Crystal record: ScTaGa2 (Pmn21)

ScTaGa2 was derived from ScTaSn2 (Pmn21; itself made from TiSi by substitution) by replacing Sn by Ga.

We optimised the atoms and lattice with plane-wave PBEsol in VASP, keeping the symmetry. For comparison we relaxed it with the machine-learned potential PET-OMat-S.

Computing times, on virtual CPUs of a shared server
Method | k-points | One run
PBEsol (VASP) | 8×5×6 | 3.1 min on 1 CPU
PET-OMat-S | n/a | under 1 s on 1 CPU
One run is the wall time to compute the 8-atom cell from scratch, at fixed geometry with those k-points, plus any analysis of its bands, orbitals and charges, which differs between methods.

The density of states is a broadened average over interpolated bands, and can be 20% or more from the value at the Fermi level itself.

data_ScTaGa2
_symmetry_space_group_name_H-M 'Pmn21'
_symmetry_Int_Tables_number 31
_cell_length_a 3.698
_cell_length_b 7.267
_cell_length_c 5.187
_cell_angle_alpha 90
_cell_angle_beta 90
_cell_angle_gamma 90
loop_
_atom_site_label
_atom_site_fract_x
_atom_site_fract_y
_atom_site_fract_z
Sc1 0 0.0707 0.3747
Ga1 0 0.2188 0.8495
Ga2 0 0.7012 0.6511
Ta1 0 0.5595 0.1246

At 0 K, PET-OMat-S finds no imaginary vibration in a supercell of 32 atoms.

Method | Formation energy (eV/atom) | Volume per atom (Å³) | Bulk modulus (GPa) | Density of states within 0.4 eV of E_F (states/eV per atom)
PBEsol | −0.401 | 17.42 | n/a | 0.56
PET-OMat-S | −0.352 | 18.10 | 114 | n/a

It has no band gap in PBEsol, and the states at the Fermi level are mainly Sc d and Ta d.